Relaxed structures: Cs2ZrI6

Films of Cs2ZrI6 with (111) faces were cut to different thicknesses. Each has the bulk's composition, and bare surfaces. Indices refer to the conventional cell of the ordered crystal (Fm-3m). The in-plane lattice was held at the bulk's, and all atoms relaxed.

The (111) surface of Cs2ZrI6 (Fm-3m), 6.7 Å film, relaxed in r2SCAN (VASP):
9
Lattice="8.3613 0 0 -4.1806 7.2411 0 0 0 16.3308" pbc="T T F"
I 4.181 0.073 6.489
I 2.153 3.584 6.489
I 6.208 3.584 6.489
Cs 0 0 6.763
Zr 4.181 2.414 8.165
Cs 0 4.827 9.568
I 2.153 1.243 9.842
I 6.208 1.243 9.842
I 4.181 4.755 9.842

The (111) surface of Cs2ZrI6 (Fm-3m), 13.3 Å film, relaxed in r2SCAN (VASP):
18
Lattice="8.3613 0 0 -4.1806 7.2411 0 0 0 22.9925" pbc="T T F"
I 4.181 0.053 6.407
I 2.136 3.594 6.407
I 6.225 3.594 6.407
Cs 0 0 6.684
Zr 4.181 2.414 8.023
I 2.165 1.25 9.744
I 6.196 1.25 9.744
I 4.181 4.741 9.744
Cs 0 4.827 9.781
Cs 4.181 2.414 13.212
I 0 2.5 13.249
I -2.016 5.991 13.249
I 2.016 5.991 13.249
Zr 0 4.827 14.97
Cs 0 0 16.309
I -2.044 3.647 16.585
I 2.044 3.647 16.585
I 0 7.188 16.585

The (111) surface of Cs2ZrI6 (Fm-3m), 20.0 Å film, relaxed in r2SCAN (VASP):
27
Lattice="8.3613 0 0 -4.1806 7.2411 0 0 0 29.6542" pbc="T T F"
I 4.181 0.053 6.308
I 2.136 3.594 6.308
I 6.225 3.594 6.308
Cs 0 0 6.584
Zr 4.181 2.414 7.922
I 2.165 1.25 9.644
I 6.196 1.25 9.644
I 4.181 4.741 9.644
Cs 0 4.827 9.692
Cs 4.181 2.414 13.117
I 0 2.481 13.165
I -2.032 6.001 13.165
I 2.032 6.001 13.165
Zr 0 4.827 14.827
Cs 0 0 16.537
I -2.032 3.654 16.489
I 2.032 3.654 16.489
I 0 7.174 16.489
I 2.016 1.164 20.01
I 6.346 1.164 20.01
Cs 0 4.827 19.962
I 4.181 4.914 20.01
Zr 0 0 21.732
Cs 4.181 2.414 23.07
I 0 2.361 23.347
I -2.136 6.061 23.347
I 2.136 6.061 23.347
